Relaxed structures: Pd9Ni2Te

In Pd9Ni2Te, every Te atom was replaced by S or Se. Each began in the structure of Pd9Ni2Te, and the atoms and the lattice relaxed within its symmetry.

Pd9Ni2Se (P4/mmm), held on the lattice of Pd9Ni2Te, spin-polarized, relaxed in PBEsol (Quantum ESPRESSO):
{"group": "P4/mmm", "cell": {"a": 3.897, "c": 11.509}, "sites": [["Ni", "2g", 0, 0, 0.3402], ["Pd", "1c", 0.5, 0.5, 0], ["Pd", "2e", 0, 0.5, 0.5], ["Pd", "2h", 0.5, 0.5, 0.3388], ["Pd", "4i", 0, 0.5, 0.1774], ["Se", "1a", 0, 0, 0]]}
